Relaxed structures: NbSSe

In NbSSe, one Se atom in 8 was replaced by As, Te or Bi. All runs used one cell of 24 atoms, in which the atoms and the lattice relaxed.

As substituting for Se in NbSSe (P-6m2), 1 in 8, relaxed in PBE+D3(BJ) (VASP):
{"group": "P3m1", "cell": {"a": 6.709, "c": 12.181}, "sites": [["As", "1a", 0, 0, 0.8542], ["Nb", "1a", 0, 0, 0.5002], ["Nb", "1b", "1/3", "2/3", 0.999], ["Nb", "3d", 0.3285, 0.1642, 0.9976], ["Nb", "3d", 0.5001, 0.0001, 0.502], ["S", "1b", "1/3", "2/3", 0.3753], ["S", "1b", "1/3", "2/3", 0.6284], ["S", "3d", 0.3318, 0.1659, 0.6283], ["S", "3d", 0.3338, 0.1669, 0.3749], ["Se", "1a", 0, 0, 0.1404], ["Se", "3d", 0.0014, 0.5007, 0.8588], ["Se", "3d", 0.5008, 0.0016, 0.1392]]}

Te substituting for Se in NbSSe (P-6m2), 1 in 8, relaxed in PBE+D3(BJ) (VASP):
{"group": "P3m1", "cell": {"a": 6.729, "c": 12.339}, "sites": [["Nb", "1a", 0, 0, 0.4967], ["Nb", "1b", "1/3", "2/3", 0.0035], ["Nb", "3d", 0.0029, 0.5014, 0.4981], ["Nb", "3d", 0.3324, 0.1662, 0.0051], ["S", "1b", "1/3", "2/3", 0.3723], ["S", "1b", "1/3", "2/3", 0.6242], ["S", "3d", 0.3336, 0.1668, 0.622], ["S", "3d", 0.3344, 0.1672, 0.3732], ["Se", "1a", 0, 0, 0.1417], ["Se", "3d", 0.0002, 0.5001, 0.8659], ["Se", "3d", 0.5002, 0.0004, 0.1419], ["Te", "1a", 0, 0, 0.8429]]}

Bi substituting for Se in NbSSe (P-6m2), 1 in 8, relaxed in PBE+D3(BJ) (VASP):
{"group": "P3m1", "cell": {"a": 6.632, "c": 12.542}, "sites": [["Bi", "1a", 0, 0, 0.8087], ["Nb", "1a", 0, 0, 0.4943], ["Nb", "1b", "1/3", "2/3", 0.0062], ["Nb", "3d", 0.0054, 0.5027, 0.499], ["Nb", "3d", 0.3351, 0.1675, 0.0098], ["S", "1b", "1/3", "2/3", 0.373], ["S", "1b", "1/3", "2/3", 0.6249], ["S", "3d", 0.3318, 0.1659, 0.621], ["S", "3d", 0.3358, 0.1679, 0.3741], ["Se", "1a", 0, 0, 0.1447], ["Se", "3d", 0.004, 0.502, 0.8667], ["Se", "3d", 0.5013, 0.0026, 0.1454]]}
